NaCrW2O8 (P2/c)

The starting structure is Materials Project mp-18851.

VASP relaxed the atoms and the lattice in PBE+U, with PBE PAW potentials (O, Na_pv, Cr_pv, W_sv), a 520 eV cutoff, Gaussian smearing of 0.05 eV, U = 3.7 eV on Cr d, U = 6.2 eV on W d and 2×4×5 k-points along the computed cell's own vectors. r2SCAN was run once at that geometry, with no U, from the same starting spins. Its potential for Cr has the 3p shell in the core. The spins are collinear and spin–orbit coupling is left out, so no moment has an orbital part. An atom's moment is the part within a sphere round it, so the atoms' moments needn't add up to the cell's. In a test, such moments on V to Ni lay typically 0.2 to 0.4 μB from measured ordered moments. In a test, a search of spin orders like the one below ended with antiparallel spins for three in four known antiferromagnets, and with parallel ones for seven in eight ferromagnets.

Computing times, on virtual CPUs of a shared server
Method | k-points | Work | Runs | Total CPU time
PBE+U (VASP) | 2×4×5 | 1 cell of 24 atoms, relaxed | 5 | 91 min
r2SCAN (VASP) | 2×4×5 | 1 cell of 24 atoms, fixed geometry | 1 | 42 min
A total includes any relaxation, mostly from another method's geometry, and further runs for band edges, spin states, other properties or references, whose cells and meshes can differ.

The PBE+U formation energy is against the pure elements, each relaxed by the same method but with no U on Cr or W. It includes the fitted corrections of Wang et al. (2021) that the Materials Project uses: −0.687 eV for each O, −1.999 eV for each Cr and −4.438 eV for each W. In a test on known compounds, such values lay typically 0.05 eV per atom from measured enthalpies, and over 0.18 in one case of ten. It doesn't show whether the crystal is stable against other compounds.

The crystal is monoclinic (P2/c). Its 24-atom cell in JSON:
{"lattice_angstrom": [[9.9815, 0.0, 0.0048], [0.0, 5.8001, 0.0], [-0.0729, 0.0, 5.0827]], "species": ["O", "O", "O", "O", "O", "O", "O", "O", "O", "O", "O", "O", "O", "O", "O", "O", "Na", "Na", "Cr", "Cr", "W", "W", "W", "W"], "fractional": [[0.8765, 0.876, 0.9206], [0.1235, 0.876, 0.5794], [0.1235, 0.124, 0.0794], [0.8765, 0.124, 0.4206], [0.6722, 0.9076, 0.5523], [0.3278, 0.9076, 0.9477], [0.3278, 0.0924, 0.4477], [0.6722, 0.0924, 0.0523], [0.893, 0.6218, 0.4088], [0.107, 0.6218, 0.0912], [0.107, 0.3782, 0.5912], [0.893, 0.3782, 0.9088], [0.6469, 0.3749, 0.6204], [0.3531, 0.3749, 0.8796], [0.3531, 0.6251, 0.3796], [0.6469, 0.6251, 0.1204], [0.5, 0.3156, 0.25], [0.5, 0.6844, 0.75], [0.0, 0.3535, 0.25], [0.0, 0.6465, 0.75], [0.7662, 0.8269, 0.2375], [0.2338, 0.8269, 0.2625], [0.2338, 0.1731, 0.7625], [0.7662, 0.1731, 0.7375]]}

Spin moments in μB, in the same order of atoms:
PBE+U: 0.01 0.01 −0.01 −0.01 0.00 0.00 0.00 0.00 0.00 0.00 0.00 0.00 0.00 0.00 0.00 0.00 0.00 0.00 2.92 −2.92 0.00 0.00 0.00 0.00
r2SCAN: 0.00 0.00 0.00 0.00 0.00 0.00 0.00 0.00 0.00 0.00 0.00 0.00 0.00 0.00 0.00 0.00 0.00 0.00 2.85 −2.85 −0.01 −0.01 0.01 0.01

Property | Method and value
Net spin moment of the 24-atom cell | PBE+U gives 0.00 μB, r2SCAN gives 0.00 μB
Formation energy | PBE+U gives −2.261 eV/atom
Volume | PBE+U gives 12.26 Å³ per atom

In PBE+U the state given has antiparallel spins that cancel, and a gap at the computed k-points. Its spins started with sizes of 4 μB on Cr. The crystal was first relaxed from a start with parallel spins, and one other pattern of signs was then tried at that geometry. That lay 2 meV per atom of Cr below the first state, so it was relaxed in its turn and is the one given. The first had parallel spins, with a net moment of 6.00 μB for this cell. So small a difference leaves the true order open. The relaxation kept the symmetry of the atoms and their starting spins. Any distortions of under 0.02 Å were then averaged out.